Al4N3P (Pm)

The starting structure is that of AlN (P6_3mc), with 1/4 of the N replaced by P in one ordered arrangement.

PBE: plane-wave DFT (VASP), gave the structure
HSE06@PBE: hybrid DFT (GPAW), at the PBE geometry
PET-MAD-S 1.6: machine-learned potential, relaxed for itself
MS2: meta-GGA DFT (GPAW), at the PBE geometry

Computing times, on virtual CPUs of a shared server
Method | k-points | One run
PBE (VASP) | 5×8×4 | not given
MS2 (GPAW) | 5×8×4 | 3.3 min on 4 CPUs
HSE06@PBE (GPAW) | 3×4×3 | 72 s on 2 CPUs
PET-MAD-S 1.6 | n/a | under 1 s on 1 CPU
One run is the wall time to compute the 8-atom cell from scratch, at fixed geometry with those k-points, plus any analysis of its bands, orbitals and charges, which differs between methods.

The formation energy's elemental references include orthorhombic P.

{"space_group": "Pm (No. 6)", "abc_angstrom": [5.327, 3.299, 5.789], "angles": [90, 90.55, 90], "sites": [["N", "1b", 0.8787, 0.5, 0.3493], ["N", "1a", 0.885, 0, 0.8188], ["N", "1b", 0.3863, 0.5, 0.6693], ["Al", "1b", 0.5256, 0.5, 0.3742], ["Al", "1a", 0.9346, 0, 0.168], ["Al", "1a", 0.5223, 0, 0.7951], ["Al", "1b", 0.0169, 0.5, 0.6673], ["P", "1a", 0.3707, 0, 0.1581]]}

Band gap (eV): PBE gives 0.52, HSE06@PBE gives 1.38, MS2 gives 0.87
Formation energy (eV/atom): PBE gives −0.985, PET-MAD-S 1.6 gives −1.161
Volume per atom (Å³): PBE gives 12.72, PET-MAD-S 1.6 gives 12.50
Bulk modulus (GPa): PBE gives 147, PET-MAD-S 1.6 gives 159
Harmonic-mean electron mass (m_e): PBE gives 0.245
Harmonic-mean hole mass (m_e): PBE gives 0.40

In PBE the gap is direct; the valence edge is mainly P p; the conduction edge is mainly N s and Al s.

At 0 K, PBE finds no imaginary vibration at the zone centre.